Relaxed structures: SrCa2YPt

In SrCa2YPt, one Sr atom in 6 was replaced by K, Ba or W. All runs used one cell of 30 atoms, in which the atoms and the lattice relaxed.

SrCa2YPt (P2/m), relaxed in PBEsol:
{"group": "P2/m", "cell": {"a": 5.424, "b": 5.673, "c": 5.676, "beta": 90.07}, "sites": [["Ca", "1e", 0.5, 0.5, 0], ["Ca", "1g", 0.5, 0, 0.5], ["Pt", "1h", 0.5, 0.5, 0.5], ["Sr", "1a", 0, 0, 0], ["Y", "1f", 0, 0.5, 0.5]]}

K substituting for Sr in SrCa2YPt (P2/m), 1 in 6, relaxed in PBEsol:
{"group": "C2/m", "cell": {"a": 15.719, "b": 11.373, "c": 12.248, "beta": 105.98}, "sites": [["Ca", "4f", 0.25, 0.25, 0.5], ["Ca", "4i", 0.0839, 0.5, 0.3332], ["Ca", "4i", 0.085, 0, 0.3323], ["Ca", "4i", 0.2496, 0.5, 0.9995], ["Ca", "8j", 0.0832, 0.2506, 0.8333], ["K", "2a", 0, 0, 0], ["Pt", "4e", 0.25, 0.25, 0], ["Pt", "8j", 0.0834, 0.2497, 0.3329], ["Sr", "2b", 0, 0.5, 0], ["Sr", "4i", 0.1642, 0.5, 0.6643], ["Sr", "4i", 0.1645, 0, 0.6622], ["Y", "4h", 0, 0.249, 0.5], ["Y", "8j", 0.1713, 0.2562, 0.1711]]}

K substituting for Sr in SrCa2YPt (P2/m), 1 in 6, relaxed in HSE06:
{"group": "C2/m", "cell": {"a": 15.957, "b": 11.621, "c": 12.379, "beta": 105.2}, "sites": [["Ca", "4f", 0.25, 0.25, 0.5], ["Ca", "4i", 0.0839, 0.5, 0.333], ["Ca", "4i", 0.0848, 0, 0.332], ["Ca", "4i", 0.2498, 0.5, 0.9996], ["Ca", "8j", 0.0833, 0.2503, 0.8332], ["K", "2a", 0, 0, 0], ["Pt", "4e", 0.25, 0.25, 0], ["Pt", "8j", 0.0834, 0.2497, 0.3327], ["Sr", "2b", 0, 0.5, 0], ["Sr", "4i", 0.1641, 0.5, 0.6641], ["Sr", "4i", 0.1646, 0, 0.662], ["Y", "4h", 0, 0.249, 0.5], ["Y", "8j", 0.1713, 0.2556, 0.171]]}

Ba substituting for Sr in SrCa2YPt (P2/m), 1 in 6, relaxed in PBEsol:
{"group": "C2/m", "cell": {"a": 15.709, "b": 11.366, "c": 12.253, "beta": 105.98}, "sites": [["Ba", "2a", 0, 0, 0], ["Ca", "4f", 0.25, 0.25, 0.5], ["Ca", "4i", 0.0841, 0.5, 0.3334], ["Ca", "4i", 0.0849, 0, 0.3361], ["Ca", "4i", 0.2483, 0.5, 0.9991], ["Ca", "8j", 0.0836, 0.2527, 0.8325], ["Pt", "4e", 0.25, 0.25, 0], ["Pt", "8j", 0.0833, 0.2498, 0.3332], ["Sr", "2b", 0, 0.5, 0], ["Sr", "4i", 0.165, 0, 0.6678], ["Sr", "4i", 0.1663, 0.5, 0.6653], ["Y", "4h", 0, 0.2495, 0.5], ["Y", "8j", 0.1685, 0.2526, 0.1683]]}

Ba substituting for Sr in SrCa2YPt (P2/m), 1 in 6, relaxed in HSE06:
{"group": "C2/m", "cell": {"a": 15.944, "b": 11.611, "c": 12.394, "beta": 105.28}, "sites": [["Ba", "2a", 0, 0, 0], ["Ca", "4f", 0.25, 0.25, 0.5], ["Ca", "4i", 0.0841, 0.5, 0.3335], ["Ca", "4i", 0.0849, 0, 0.3362], ["Ca", "4i", 0.2483, 0.5, 0.9991], ["Ca", "8j", 0.0836, 0.2528, 0.8326], ["Pt", "4e", 0.25, 0.25, 0], ["Pt", "8j", 0.0833, 0.2498, 0.3331], ["Sr", "2b", 0, 0.5, 0], ["Sr", "4i", 0.1647, 0, 0.6678], ["Sr", "4i", 0.1663, 0.5, 0.6654], ["Y", "4h", 0, 0.2497, 0.5], ["Y", "8j", 0.1688, 0.2528, 0.1684]]}

W substituting for Sr in SrCa2YPt (P2/m), 1 in 6, relaxed in PBEsol:
{"group": "C2/m", "cell": {"a": 14.668, "b": 11.045, "c": 12.365, "beta": 103.88}, "sites": [["Ca", "4f", 0.25, 0.25, 0.5], ["Ca", "4i", 0.0019, 0, 0.7475], ["Ca", "4i", 0.0367, 0.5, 0.3762], ["Ca", "4i", 0.2222, 0, 0.9905], ["Ca", "8j", 0.1096, 0.2795, 0.8043], ["Pt", "4e", 0.25, 0.25, 0], ["Pt", "8j", 0.0847, 0.245, 0.3261], ["Sr", "2b", 0, 0.5, 0], ["Sr", "4i", 0.235, 0, 0.3256], ["Sr", "4i", 0.2415, 0.5, 0.2899], ["W", "2a", 0, 0, 0], ["Y", "4h", 0, 0.1855, 0.5], ["Y", "8j", 0.1066, 0.2088, 0.1081]]}
